Ba2Mn2CoNiP4 (C222)

Ba2Mn2CoNiP4 was built from BaMnCoP2 (I-4m2) by replacing 50% of the Co by Ni in an ordered pattern.

Structure relaxed by r2SCAN in a DFT program. Relaxed separately: the hybrid HSE06 and PBEsol.

Computing times, on virtual CPUs of a shared AMD EPYC server
Method | k-points | One run
r2SCAN | 7×7×7 | 2.6 min on 1 CPU
PBEsol | 7×7×7 | 97 s on 1 CPU
r2SCAN+rVV10 | 7×7×7 | 1.7 min on 1 CPU
HSE06 | 7×7×7 | 2.4 min on 8 CPUs
PBEsol+DMFT (w2dynamics) | 6×8×8 | not given
One run is the wall time to compute the 10-atom cell from scratch, at fixed geometry with those k-points, plus any analysis of its bands, orbitals and charges, which differs between methods. DMFT's k-points and times are for primitive cells, which can have fewer atoms, and one run covers its bands and all the iterations of its loop.

The properties listed below are for a state with no moment on Co, Mn or Ni. The formation energy's elemental references include antiferromagnetic fcc Mn and orthorhombic P. HSE06 tends to make a metal's bands too wide and its moments too large, so a GGA is often nearer to measurement. The density of states is a broadened average over interpolated bands, and can be 20% or more from the value at the Fermi level itself.

data_Ba2Mn2CoNiP4
_symmetry_space_group_name_H-M 'C222'
_symmetry_Int_Tables_number 21
_cell_length_a 5.355
_cell_length_b 12.571
_cell_length_c 5.355
_cell_angle_alpha 90
_cell_angle_beta 90
_cell_angle_gamma 90
loop_
_atom_site_label
_atom_site_fract_x
_atom_site_fract_y
_atom_site_fract_z
P1 0.2543 0.0907 0.2455
Mn1 0 0.5 0.5
Mn2 0 0 0
Ni1 0 0 0.5
Co1 0 0.5 0
Ba1 0.25 0.25 0.7488

Formation energy (eV/atom): r2SCAN gives −0.851, HSE06 gives −0.475, PBEsol gives −0.923
Volume per atom (Å³): r2SCAN gives 18.02, HSE06 gives 17.70, PBEsol gives 17.44
Bulk modulus (GPa): r2SCAN gives 95, PBEsol gives 97
Density of states within 0.4 eV of E_F (states/eV per atom): r2SCAN gives 0.48, HSE06 gives 0.27, PBEsol gives 0.55
Shear modulus (GPa): r2SCAN gives 61, PBEsol gives 62
Debye temperature from elasticity (K): r2SCAN gives 409, PBEsol gives 410

It has no band gap in r2SCAN. It has none in HSE06 either. The machine-learned potential MACE-MPA-0 disagrees on the shear modulus, giving 43 GPa. Dynamical mean-field theory (PBEsol+DMFT in w2dynamics; U = 7.3 eV and J = 0.88 eV on Co d; U = 6 eV and J = 0.76 eV on Mn d; U = 8.5 eV and J = 0.93 eV on Ni d; a static U of 2 eV on P p) describes the paramagnet at 600 K. Such results depend on U and J, and some true Mott insulators stay metals. The paramagnet is a Fermi liquid. It has a mass enhancement of 1.4 and no large unscreened d moment.

At 0 K, PBEsol finds no imaginary vibration at the zone centre. Its r2SCAN energy of mixing from BaMnCoP2 and BaMnNiP2 in the I-4m2 structure is −8 meV/atom.